Monoclinic ScIrGa2 from first principles

The starting structure is a calculated one from the Open Quantum Materials Database.

How was it computed?
We optimised the atoms and lattice with plane-wave r2SCAN in our DFT code, keeping the symmetry. We then ran the hybrid HSE06 (our DFT code) on the result. For comparison we relaxed it with PBEsol (our DFT code) and the machine-learned potential PET-OMAD-S.

Computing times, on virtual CPUs of a shared AMD EPYC server
Method | k-points | One run
r2SCAN (our DFT code) | 9×6×8 | 2 min on 1 CPU
r2SCAN (GPAW) | 9×6×8 | not given
PBEsol (our DFT code) | 9×6×8 | 67 s on 1 CPU
r2SCAN+SOC (our DFT code) | 9×6×8 | 81 s on 4 CPUs
HSE06 (our DFT code) | 9×6×8 | 76 s on 8 CPUs
PET-OMAD-S | n/a | under 1 s on 1 CPU
One run is the wall time to compute the 8-atom cell from scratch, at fixed geometry with those k-points, plus any analysis of its bands, orbitals and charges, which differs between methods.

The relaxed crystal lies within 0.1 Å of the higher symmetry Cmcm. In a test of crystals so near a higher symmetry, about one in twenty had stopped over 1 meV per atom short of its minimum. HSE06 tends to make a metal's bands too wide and its moments too large, so a GGA is often nearer to measurement. The density of states is a broadened average over interpolated bands, and can be 20% or more from the value at the Fermi level itself.

Where are the atoms?
data_ScIrGa2
_symmetry_space_group_name_H-M 'P21/m'
_symmetry_Int_Tables_number 11
_cell_length_a 4.193
_cell_length_b 6.611
_cell_length_c 5.244
_cell_angle_alpha 90
_cell_angle_beta 113.15
_cell_angle_gamma 90
loop_
_atom_site_label
_atom_site_fract_x
_atom_site_fract_y
_atom_site_fract_z
Sc1 0.0828 0.75 0.1651
Ga1 0.6319 0.0506 0.2658
Ir1 0.2017 0.25 0.4076

What does the calculation predict?
Formation energy (eV/atom): r2SCAN gives −0.803, PBEsol gives −0.740, PET-OMAD-S gives −0.741
Volume per atom (Å³): r2SCAN gives 16.71, PBEsol gives 16.43, PET-OMAD-S gives 16.38
Bulk modulus (GPa): PBEsol gives 131, PET-OMAD-S gives 120
Density of states at E_F (states/eV per atom): r2SCAN gives 0.54, HSE06 gives 0.44, PBEsol gives 0.59
Shear modulus (GPa): PBEsol gives 35, PET-OMAD-S gives 37
Debye temperature from elasticity (K): PBEsol gives 253, PET-OMAD-S gives 260

It has no band gap in r2SCAN. It has none in HSE06 either.

What is known of its stability?
At 0 K, PBEsol finds no imaginary vibration at the zone centre.